Relaxed structures: Sc2PtSn

Films of Sc2PtSn with (110) faces were cut to different thicknesses. Each has the bulk's composition, and bare surfaces. Indices refer to the conventional cell of the ordered crystal (P4/mmm). The in-plane lattice was held at the bulk's, and all atoms relaxed.

Sc2PtSn (P4/mmm), relaxed in PBEsol (VASP):
{"group": "P4/mmm", "cell": {"a": 3.258, "c": 7.445}, "sites": [["Pt", "1c", 0.5, 0.5, 0], ["Sc", "2g", 0, 0, 0.2176], ["Sn", "1d", 0.5, 0.5, 0.5]]}

The (110) surface of Sc2PtSn (P4/mmm), 4.6 Å film, relaxed in r2SCAN (VASP):
8
Lattice="7.4994 0 0 0 4.6609 0 0 0 15.3144" pbc="T T F"
Sn 3.75 0 6.326
Sc 1.676 2.33 6.496
Sc 5.823 2.33 6.496
Pt 0 0 6.771
Pt 0 2.33 8.544
Sc 1.676 0 8.818
Sc 5.823 0 8.818
Sn 3.75 2.33 8.989

The (110) surface of Sc2PtSn (P4/mmm), 4.6 Å film, relaxed in PBEsol (VASP):
8
Lattice="7.4446 0 0 0 4.6079 0 0 0 15.3144" pbc="T T F"
Sn 3.722 0 6.405
Sc 1.64 2.304 6.499
Sc 5.805 2.304 6.499
Pt 0 0 6.767
Pt 0 2.304 8.548
Sc 1.64 0 8.816
Sc 5.805 0 8.816
Sn 3.722 2.304 8.909

The (110) surface of Sc2PtSn (P4/mmm), 6.9 Å film, relaxed in r2SCAN (VASP):
12
Lattice="7.4994 0 0 0 4.6609 0 0 0 17.6287" pbc="T T F"
Sn 3.75 0 6.374
Sc 1.575 2.33 6.449
Sc 5.925 2.33 6.449
Pt 0 0 6.753
Sc 1.658 0 8.814
Sc 5.841 0 8.814
Pt 0 2.33 8.814
Sn 3.75 2.33 8.814
Pt 0 0 10.876
Sc 1.575 2.33 11.18
Sc 5.925 2.33 11.18
Sn 3.75 0 11.254

The (110) surface of Sc2PtSn (P4/mmm), 6.9 Å film, relaxed in PBEsol (VASP):
12
Lattice="7.4446 0 0 0 4.6079 0 0 0 17.6287" pbc="T T F"
Sn 3.722 0 6.397
Sc 1.566 2.304 6.47
Sc 5.879 2.304 6.47
Pt 0 0 6.775
Sc 1.66 0 8.814
Sc 5.785 0 8.814
Pt 0 2.304 8.814
Sn 3.722 2.304 8.814
Pt 0 0 10.853
Sn 3.722 0 11.231
Sc 1.566 2.304 11.159
Sc 5.879 2.304 11.159

The (110) surface of Sc2PtSn (P4/mmm), 9.3 Å film, relaxed in r2SCAN (VASP):
16
Lattice="7.4994 0 0 0 4.6609 0 0 0 19.9431" pbc="T T F"
Sn 3.75 0 6.294
Sc 1.607 2.33 6.471
Sc 5.892 2.33 6.471
Pt 0 0 6.797
Sn 3.75 2.33 8.738
Sc 1.678 0 8.813
Sc 5.822 0 8.813
Pt 0 2.33 8.861
Pt 0 0 11.082
Sc 1.678 2.33 11.13
Sc 5.822 2.33 11.13
Sn 3.75 0 11.206
Pt 0 2.33 13.146
Sc 1.607 0 13.472
Sc 5.892 0 13.472
Sn 3.75 2.33 13.649

The (110) surface of Sc2PtSn (P4/mmm), 9.3 Å film, relaxed in PBEsol (VASP):
16
Lattice="7.4446 0 0 0 4.6079 0 0 0 19.9431" pbc="T T F"
Sn 3.722 0 6.349
Sc 1.585 2.304 6.504
Sc 5.859 2.304 6.504
Pt 0 0 6.831
Sn 3.722 2.304 8.736
Sc 1.677 0 8.83
Sc 5.768 0 8.83
Pt 0 2.304 8.867
Pt 0 0 11.076
Sc 1.677 2.304 11.113
Sc 5.768 2.304 11.113
Sn 3.722 0 11.207
Pt 0 2.304 13.112
Sc 1.585 0 13.439
Sc 5.859 0 13.439
Sn 3.722 2.304 13.594
